Relaxed structures: Au2Na

A uniaxial stress strained Au2Na along [110]. Positive strain is tensile. The atoms and the rest of the lattice relaxed, so that the only stress is the imposed one.

Au2Na (Fd-3m), -1.5% uniaxial strain along [110], relaxed in PBE (VASP):
{"group": "Imma", "cell": {"a": 5.528, "b": 5.617, "c": 8.004}, "sites": [["Au", "4b", 0, 0, 0.5], ["Au", "4c", 0.25, 0.25, 0.25], ["Na", "4e", 0, 0.25, 0.8752]]}

Au2Na (Fd-3m), -0.75% uniaxial strain along [110], relaxed in PBE (VASP):
{"group": "Imma", "cell": {"a": 5.57, "b": 5.614, "c": 7.969}, "sites": [["Au", "4b", 0, 0, 0.5], ["Au", "4c", 0.25, 0.25, 0.25], ["Na", "4e", 0, 0.25, 0.8751]]}

Au2Na (Fd-3m), +0.75% uniaxial strain along [110], relaxed in PBE (VASP):
{"group": "Imma", "cell": {"a": 5.609, "b": 5.654, "c": 7.903}, "sites": [["Au", "4b", 0, 0, 0.5], ["Au", "4c", 0.25, 0.25, 0.25], ["Na", "4e", 0, 0.25, 0.8751]]}

Au2Na (Fd-3m), +1.5% uniaxial strain along [110], relaxed in PBE (VASP):
{"group": "Imma", "cell": {"a": 5.607, "b": 5.696, "c": 7.87}, "sites": [["Au", "4b", 0, 0, 0.5], ["Au", "4c", 0.25, 0.25, 0.25], ["Na", "4e", 0, 0.25, 0.8752]]}

Au2Na (Fd-3m), +1.5% uniaxial strain along [110], other dimensions held, relaxed in PBE (VASP):
{"group": "Imma", "cell": {"a": 5.612, "b": 5.696, "c": 7.936}, "sites": [["Au", "4b", 0, 0, 0.5], ["Au", "4c", 0.25, 0.25, 0.25], ["Na", "4e", 0, 0.25, 0.8753]]}
